Relaxed structures: Al5As4Sb

In Al5As4Sb, every Al atom was replaced by Ga or In. Each began in the structure of Al5As4Sb, and the atoms and the lattice relaxed within its symmetry.

Al5As4Sb (I-4m2), relaxed in LDA (Quantum ESPRESSO):
{"group": "I-4m2", "cell": {"a": 4.054, "c": 28.609}, "sites": [["Al", "2b", 0, 0, 0.5], ["Al", "4e", 0, 0, 0.0967], ["Al", "4e", 0, 0, 0.3064], ["As", "4f", 0, 0.5, 0.1451], ["As", "4f", 0, 0.5, 0.5484], ["Sb", "2d", 0, 0.5, 0.75]]}

Ga5As4Sb (I-4m2), relaxed in LDA (Quantum ESPRESSO):
{"group": "I-4m2", "cell": {"a": 4.033, "c": 28.435}, "sites": [["As", "4f", 0, 0.5, 0.1456], ["As", "4f", 0, 0.5, 0.5485], ["Ga", "2b", 0, 0, 0.5], ["Ga", "4e", 0, 0, 0.097], ["Ga", "4e", 0, 0, 0.3058], ["Sb", "2d", 0, 0.5, 0.75]]}

In5As4Sb (I-4m2), relaxed in LDA (Quantum ESPRESSO):
{"group": "I-4m2", "cell": {"a": 4.33, "c": 30.438}, "sites": [["As", "4f", 0, 0.5, 0.1457], ["As", "4f", 0, 0.5, 0.5485], ["In", "2b", 0, 0, 0.5], ["In", "4e", 0, 0, 0.0971], ["In", "4e", 0, 0, 0.3056], ["Sb", "2d", 0, 0.5, 0.75]]}

Ga5As4Sb (I-4m2), held on the lattice of Al5As4Sb, relaxed in r2SCAN (VASP):
{"group": "I-4m2", "cell": {"a": 4.087, "c": 28.868}, "sites": [["As", "4f", 0, 0.5, 0.1456], ["As", "4f", 0, 0.5, 0.5485], ["Ga", "2b", 0, 0, 0.5], ["Ga", "4e", 0, 0, 0.097], ["Ga", "4e", 0, 0, 0.3059], ["Sb", "2d", 0, 0.5, 0.75]]}

Ga5As4Sb (I-4m2), held on the lattice of Al5As4Sb, relaxed in PBEsol (VASP):
{"group": "I-4m2", "cell": {"a": 4.089, "c": 28.856}, "sites": [["As", "4f", 0, 0.5, 0.1456], ["As", "4f", 0, 0.5, 0.5485], ["Ga", "2b", 0, 0, 0.5], ["Ga", "4e", 0, 0, 0.097], ["Ga", "4e", 0, 0, 0.3059], ["Sb", "2d", 0, 0.5, 0.75]]}

Ga5As4Sb (I-4m2), held on the lattice of Al5As4Sb, relaxed in LDA (Quantum ESPRESSO):
{"group": "I-4m2", "cell": {"a": 4.054, "c": 28.609}, "sites": [["As", "4f", 0, 0.5, 0.1457], ["As", "4f", 0, 0.5, 0.5486], ["Ga", "2b", 0, 0, 0.5], ["Ga", "4e", 0, 0, 0.0971], ["Ga", "4e", 0, 0, 0.3057], ["Sb", "2d", 0, 0.5, 0.75]]}
